Relaxed structures: In2CO

In In2CO, a fraction x of the In atoms was replaced by Al. Every composition used one cell of 8 atoms with 4 of these sites, and the atoms and the lattice relaxed.

In2CO (P3m1), relaxed in PBEsol:
{"group": "P3m1", "cell": {"a": 3.662, "c": 5.629}, "sites": [["C", "1a", 0, 0, 0.1063], ["In", "1a", 0, 0, 0.4917], ["In", "1c", "2/3", "1/3", 0.0223], ["O", "1c", "2/3", "1/3", 0.6197]]}
